Relaxed structures: ScZnAlO4

In ScZnAlO4, a fraction x of the Zn atoms was replaced by Mg. Every composition used one cell of 14 atoms with 2 of these sites, and the atoms and the lattice relaxed.

ScMgAlO4 (Imma), relaxed in LDA (VASP):
{"group": "Imma", "cell": {"a": 5.809, "b": 6.004, "c": 8.364}, "sites": [["Al", "4d", 0.25, 0.25, 0.75], ["Mg", "4e", 0, 0.25, 0.3776], ["O", "8h", 0, 0.0326, 0.7518], ["O", "8i", 0.2388, 0.25, 0.978], ["Sc", "4a", 0, 0, 0]]}
